Relaxed structures: CoZnO2

Biaxial strain was applied to CoZnO2 in the (001) plane. Positive strain is tensile. Indices refer to the conventional cell of the ordered crystal (Cm). On the hexagonal axes of the simpler crystal in which Co and Zn aren't told apart, (001) is of the type {10-11}. The atoms and the rest of the lattice relaxed, so that the only stress is the imposed one.

CoZnO2 (Cm), spin-polarized, relaxed in PBEsol (VASP):
{"group": "Cm", "cell": {"a": 11.865, "b": 3.207, "c": 7.51, "beta": 104.61}, "sites": [["Co", "2a", 0.1192, 0.5, 0.7158], ["Co", "2a", 0.218, 0, 0.4565], ["Co", "2a", 0.2728, 0, 0.052], ["O", "2a", 0.0883, 0, 0.5695], ["O", "2a", 0.1546, 0, 0.1905], ["O", "2a", 0.2645, 0.5, 0.9039], ["O", "2a", 0.314, 0.5, 0.5168], ["O", "2a", 0.4263, 0, 0.2303], ["O", "2a", 0.4918, 0, 0.8468], ["Zn", "2a", 0.058, 0.5, 0.1138], ["Zn", "2a", 0.3952, 0.5, 0.7814], ["Zn", "2a", 0.4369, 0.5, 0.3832]]}

CoZnO2 (Cm), -1% biaxial strain in the (001) plane, spin-polarized, relaxed in PBEsol (VASP):
{"group": "Cm", "cell": {"a": 11.747, "b": 3.175, "c": 7.63, "beta": 104.57}, "sites": [["Co", "2a", 0.1175, 0.5, 0.7165], ["Co", "2a", 0.2184, 0, 0.4534], ["Co", "2a", 0.2727, 0, 0.0518], ["O", "2a", 0.0892, 0, 0.5681], ["O", "2a", 0.1556, 0, 0.1921], ["O", "2a", 0.2633, 0.5, 0.9028], ["O", "2a", 0.316, 0.5, 0.5191], ["O", "2a", 0.4258, 0, 0.2302], ["O", "2a", 0.4923, 0, 0.8501], ["Zn", "2a", 0.0572, 0.5, 0.113], ["Zn", "2a", 0.3938, 0.5, 0.7802], ["Zn", "2a", 0.4377, 0.5, 0.3834]]}

CoZnO2 (Cm), -2% biaxial strain in the (001) plane, spin-polarized, relaxed in PBEsol (VASP):
{"group": "Cm", "cell": {"a": 11.629, "b": 3.143, "c": 7.744, "beta": 104.5}, "sites": [["Co", "2a", 0.1159, 0.5, 0.717], ["Co", "2a", 0.2186, 0, 0.4505], ["Co", "2a", 0.2727, 0, 0.0516], ["O", "2a", 0.0901, 0, 0.5671], ["O", "2a", 0.1566, 0, 0.1936], ["O", "2a", 0.2621, 0.5, 0.9017], ["O", "2a", 0.3177, 0.5, 0.5212], ["O", "2a", 0.4254, 0, 0.2302], ["O", "2a", 0.4929, 0, 0.8531], ["Zn", "2a", 0.0565, 0.5, 0.112], ["Zn", "2a", 0.3924, 0.5, 0.7788], ["Zn", "2a", 0.4384, 0.5, 0.3837]]}

CoZnO2 (Cm), -3% biaxial strain in the (001) plane, spin-polarized, relaxed in PBEsol (VASP):
{"group": "Cm", "cell": {"a": 11.51, "b": 3.111, "c": 7.847, "beta": 104.39}, "sites": [["Co", "2a", 0.1152, 0.5, 0.7176], ["Co", "2a", 0.2185, 0, 0.4481], ["Co", "2a", 0.2727, 0, 0.0516], ["O", "2a", 0.0906, 0, 0.5667], ["O", "2a", 0.1575, 0, 0.1951], ["O", "2a", 0.2614, 0.5, 0.901], ["O", "2a", 0.3189, 0.5, 0.523], ["O", "2a", 0.425, 0, 0.2302], ["O", "2a", 0.4935, 0, 0.8555], ["Zn", "2a", 0.0558, 0.5, 0.1107], ["Zn", "2a", 0.3914, 0.5, 0.7771], ["Zn", "2a", 0.439, 0.5, 0.3839]]}

CoZnO2 (Cm), -3% biaxial strain in the (001) plane, other dimensions held, spin-polarized, relaxed in PBEsol (VASP):
{"group": "Cm", "cell": {"a": 11.51, "b": 3.111, "c": 7.495, "beta": 104.19}, "sites": [["Co", "2a", 0.1303, 0.5, 0.7055], ["Co", "2a", 0.2081, 0, 0.4773], ["Co", "2a", 0.2671, 0, 0.043], ["O", "2a", 0.0059, 0.5, 0.8531], ["O", "2a", 0.068, 0, 0.5657], ["O", "2a", 0.1626, 0, 0.2073], ["O", "2a", 0.2712, 0.5, 0.8989], ["O", "2a", 0.3114, 0.5, 0.5248], ["O", "2a", 0.423, 0, 0.2194], ["Zn", "2a", 0.0628, 0.5, 0.118], ["Zn", "2a", 0.4073, 0.5, 0.7793], ["Zn", "2a", 0.4217, 0.5, 0.3685]]}
